Relaxed structures: Ag3Bi

The crystal structure of Ag3Bi was changed from Pm-3m to Cmmm or P-6m2. The composition was held, and the atoms and the lattice relaxed within each structure's symmetry.

Ag3Bi (Pm-3m), relaxed in PBEsol (SIESTA):
{"group": "Pm-3m", "cell": {"a": 4.314}, "sites": [["Ag", "3c", 0, 0.5, 0.5], ["Bi", "1a", 0, 0, 0]]}

Ag3Bi (P-6m2), unstable to distortion according to a learned potential, relaxed in LDA (GPAW):
{"group": "P-6m2", "cell": {"a": 3.149, "c": 9.145}, "sites": [["Ag", "1b", 0, 0, 0.5], ["Ag", "2h", "1/3", "2/3", 0.2727], ["Bi", "1a", 0, 0, 0]]}

Ag3Bi (P-6m2), unstable to distortion according to a learned potential, relaxed in PBEsol (SIESTA):
{"group": "P-6m2", "cell": {"a": 3.178, "c": 9.46}, "sites": [["Ag", "1b", 0, 0, 0.5], ["Ag", "2h", "1/3", "2/3", 0.2724], ["Bi", "1a", 0, 0, 0]]}
